Computed properties of LuAlTa2Se8 (Cm)

LuAlTa2Se8 was derived from ScTaSe4 (Cmc21; itself made from LaTaO4 by substitution) by replacing 50% of the Sc by Lu in an ordered pattern, then replacing Sc by Al.

How was it computed?
VASP relaxed the cell in PBE, with PBE PAW potentials (Al, Se, Lu_3, Ta_pv), a 450 eV cutoff, Gaussian smearing of 0.02 eV. That geometry also served for the hybrid HSE06 (VASP). A copy was also relaxed with the machine-learned potential PET-MAD-S 1.6.

Computing times, on virtual CPUs of a shared server
Method | k-points | One run
PBE (VASP) | 6×6×4 | 3.8 min on 6 CPUs
HSE06 (VASP) | 3×3×2 | 26 min on 8 CPUs
PET-MAD-S 1.6 | n/a | under 1 s on 1 CPU
One run is the wall time to compute the 12-atom cell from scratch, at fixed geometry with those k-points, plus any analysis of its bands, orbitals and charges, which differs between methods.

Where are the atoms?
The crystal is monoclinic (Cm). Its primitive cell in POSCAR format:
LuAlTa2Se8
1.0
-0.7902 9.6336 2.4805
0.7902 -9.6336 2.4805
6.7437 -0.156 0
Lu Al Se Ta
1 1 8 2
Direct
0.7816 0.2184 0.0962
0.2347 0.7653 0.5324
0.8862 0.1138 0.8133
0.113 0.887 0.3787
0.4773 0.5227 0.0871
0.5184 0.4816 0.5926
0.7199 0.2801 0.4638
0.2767 0.7233 0.8855
0.644 0.356 0.9398
0.3429 0.6571 0.3686
0.5934 0.4066 0.2487
0.4118 0.5882 0.7265

What is known of its stability?
At 0 K, PET-MAD-S 1.6 finds no imaginary vibration in a supercell of 24 atoms.

What does the calculation predict?
Property | PBE | HSE06 | PET-MAD-S 1.6
Band gap (eV) | 0.53 | 1.07 | n/a
Formation energy (eV/atom) | −0.784 | n/a | −0.919
Volume per atom (Å³) | 26.81 | n/a | 26.37
Bulk modulus (GPa) | n/a | n/a | 55

In PBE the gap is nearly direct; the valence edge is mainly Se p; the conduction edge is mainly Ta d.